Relaxed structures from a DFT study of Cu on Ga's site in GaSb (F-43m)

They can include metastable forms and reference structures, such as a clean host or a free molecule. Learned potentials proposed many of the starting structures, and made any amorphous part.

A periodic cell (CuGa26Sb27, charge -2), relaxed in DD-RSH-CAM:
54
Lattice="9.157 0 -9.157 0 9.157 -9.157 9.157 9.157 0" pbc="T T T"
Ga 12.169 12.169 -18.266
Ga 15.287 15.289 -18.243
Sb 10.58 10.602 -16.893
Sb 13.724 13.72 -16.802
Sb 16.832 16.863 -16.829
Ga 12.163 9.227 -15.308
Ga 9.204 12.167 -15.303
Ga 12.209 15.24 -15.262
Ga 18.248 15.289 -15.283
Ga 15.272 18.266 -15.273
Ga 15.247 12.21 -15.246
Sb 10.68 7.637 -13.763
Sb 7.62 10.695 -13.751
Sb 13.734 10.653 -13.737
Sb 10.668 13.719 -13.749
Sb 16.8 13.723 -13.725
Sb 13.734 16.774 -13.735
Ga 12.205 6.131 -12.201
Ga 9.156 9.16 -12.227
Ga 15.307 9.225 -12.163
Ga 6.119 12.225 -12.196
Ga 12.224 12.209 -12.226
Ga 18.266 12.171 -12.172
Ga 15.263 15.244 -12.208
Ga 9.232 15.287 -12.182
Ga 12.201 18.267 -12.194
Sb 10.69 4.566 -10.692
Sb 7.632 7.634 -10.681
Sb 13.765 7.637 -10.678
Sb 4.566 10.696 -10.691
Sb 10.684 10.688 -10.684
Sb 13.744 13.724 -10.672
Sb 7.638 13.776 -10.677
Sb 16.881 10.614 -10.585
Sb 10.645 16.862 -10.635
Ga 9.157 6.083 -9.157
Ga 6.089 9.16 -9.156
Ga 12.226 9.158 -9.155
Ga 9.159 12.227 -9.154
Ga 15.295 12.173 -9.203
Ga 12.19 15.289 -9.218
Cu 9.151 18.26 -9.163
Sb 7.621 4.566 -7.623
Sb 4.553 7.638 -7.63
Sb 10.681 7.632 -7.631
Sb 7.631 10.687 -7.627
Sb 13.747 10.695 -7.621
Sb 10.68 13.775 -7.632
Ga 3.043 3.067 -6.111
Ga 6.114 6.13 -6.106
Ga 9.16 9.158 -6.083
Sb 4.58 4.597 -4.575
Sb 10.694 10.694 -4.561
Sb 7.637 7.635 -4.545
